Relaxed structures: Mo2SeTe3

One point defect at a time was put into Mo2SeTe3: Mo vacancy (next to 3 Se and 3 Te); Te vacancy (site 1 of 3); Te interstitial. The perfect cell has 24 atoms. Its lattice was held, and the atoms relaxed.

A neutral Mo vacancy (next to 3 Se and 3 Te) in Mo2SeTe3 (P3m1), 24-atom cell, spin-polarized, relaxed in rev-vdW-DF2 (VASP):
{"group": "P3m1", "cell": {"a": 6.951, "c": 13.792}, "sites": [["Mo", "1c", "2/3", "1/3", 0.7576], ["Mo", "3d", 0.0043, 0.5021, 0.2316], ["Mo", "3d", 0.1668, 0.3337, 0.7564], ["Se", "1c", "2/3", "1/3", 0.1182], ["Se", "3d", 0.1606, 0.3212, 0.1274], ["Te", "1a", 0, 0, 0.6233], ["Te", "1a", 0, 0, 0.8892], ["Te", "1c", "2/3", "1/3", 0.3656], ["Te", "3d", 0.0014, 0.5007, 0.8903], ["Te", "3d", 0.1696, 0.3393, 0.3731], ["Te", "3d", 0.5006, 0.0012, 0.6234]]}

A neutral Te vacancy (site 1 of 3) in Mo2SeTe3 (P3m1), 24-atom cell, relaxed in rev-vdW-DF2 (VASP):
{"group": "P3m1", "cell": {"a": 6.951, "c": 13.792}, "sites": [["Mo", "1a", 0, 0, 0.2395], ["Mo", "1c", "2/3", "1/3", 0.7529], ["Mo", "3d", 0.1566, 0.3133, 0.754], ["Mo", "3d", 0.5, 0.0001, 0.2406], ["Se", "1c", "2/3", "1/3", 0.1241], ["Se", "3d", 0.1671, 0.3342, 0.124], ["Te", "1a", 0, 0, 0.8933], ["Te", "1c", "2/3", "1/3", 0.3749], ["Te", "3d", 0.0002, 0.5001, 0.6213], ["Te", "3d", 0.0065, 0.5032, 0.8835], ["Te", "3d", 0.166, 0.332, 0.3746]]}

A neutral Te interstitial in Mo2SeTe3 (P3m1), 24-atom cell, relaxed in rev-vdW-DF2 (VASP) (doubtful: the cells may differ in a second way, such as a distortion that only some of them made, so their differences needn't come from the stated change):
25
Lattice="6.9513 0 0 -3.4757 6.02 0 0 0 13.7922" pbc="T T T"
Se 2.502 0.584 0.173
Te 2.502 5.409 1.772
Se 0.737 2.38 2.024
Se 4.268 2.38 2.024
Se -0.973 5.311 2.244
Mo 2.502 3.363 3.601
Mo 0.744 0.407 3.651
Mo 4.261 0.407 3.651
Mo -0.973 3.307 3.699
Te 2.502 5.382 5.428
Te 0.796 2.384 5.485
Te 4.209 2.384 5.485
Te -0.973 5.396 5.451
Te 5.978 1.598 8.389
Te 0.73 4.587 8.379
Te 4.275 4.587 8.379
Te 2.502 1.578 8.476
Mo 0.672 0.526 10.207
Mo 4.333 0.526 10.207
Mo 2.502 3.725 10.162
Mo -0.973 3.587 10.259
Te 2.502 1.655 11.735
Te 5.978 1.577 12.122
Te 0.775 4.6 12.1
Te 4.23 4.6 12.1
